Relaxed structures: MgZnO2

Films of MgZnO2 were cut with (001) or (101) faces. Each has the bulk's composition, and bare surfaces. Indices refer to the conventional cell of the ordered crystal (I41/amd). On the cubic axes of the simpler crystal in which Mg and Zn aren't told apart, (001) is of the type {100} and (101) is of the type {210}. The in-plane lattice was held at the bulk's, and all atoms relaxed.

The (101) surface of MgZnO2 (I41/amd), 7.7 Å film, relaxed in PBE (VASP):
16
Lattice="4.283 0 0 -2.1415 4.8189 0 0 0 19.7144" pbc="T T F"
O 0 2.093 6.546
Zn 2.141 2.132 6.584
O 2.141 3.88 7.538
Mg 0 3.81 7.566
O 2.141 0.908 8.306
Mg 0 0.967 8.313
O 0 2.847 9.414
Zn 2.141 2.919 9.408
Zn 2.141 0.026 10.306
O 0 0.098 10.301
Mg 0 1.979 11.402
O 2.141 2.038 11.409
Mg 2.141 3.954 12.148
O 0 3.885 12.176
Zn 2.141 0.814 13.131
O 0 0.853 13.169
